Computed properties of Sn3Cd3SeS2Te3 (Cm)

Sn3Cd3SeS2Te3 was derived from SnGeSeTe (Cm; itself made from GeTe by substitution) by replacing 66.7% of the Se by S in an ordered pattern, then replacing Ge by Cd.

The DFT code relaxed the cell in rVV10, with the DFT code's soft PAW datasets, plane waves to 420 eV, Gaussian smearing of 0.1 eV.

Computing times, on virtual CPUs of a shared Intel Xeon (Granite Rapids) server
Method | k-points | One run
rVV10 | 6×6×5 | 3.3 min on 4 CPUs
One run is the wall time to compute the 12-atom cell from scratch, at fixed geometry with those k-points, plus any analysis of its bands, orbitals and charges, which differs between methods.

The density of states is a broadened average over interpolated bands, and can be 20% or more from the value at the Fermi level itself. The formation energy's elemental references include the S8 molecule. The geometry comes from the rVV10 functional, which tends to make lattice constants too large, by up to about 3%.

The crystal is monoclinic, Cm (No. 8), with a = 7.445 Å, b = 12.854 Å, c = 7.427 Å, β = 109.8°. Its sites are Cd 2a (0.191, 0, 0.541), 4b (0.173, 0.3272, 0.541); S 4b (0.412, 0.1654, 0.730); Se 2a (0.907, 0, 0.725); Sn 4b (0.164, 0.1682, 0.991), 2a (0.656, 0, 0.985); Te 4b (0.424, 0.3341, 0.263), 2a (0.420, 0, 0.261).

Method | Formation energy (eV/atom) | Volume per atom (Å³) | Density of states within 0.4 eV of E_F (states/eV per atom)
rVV10 | −0.401 | 27.86 | 0.15

It has no band gap in rVV10.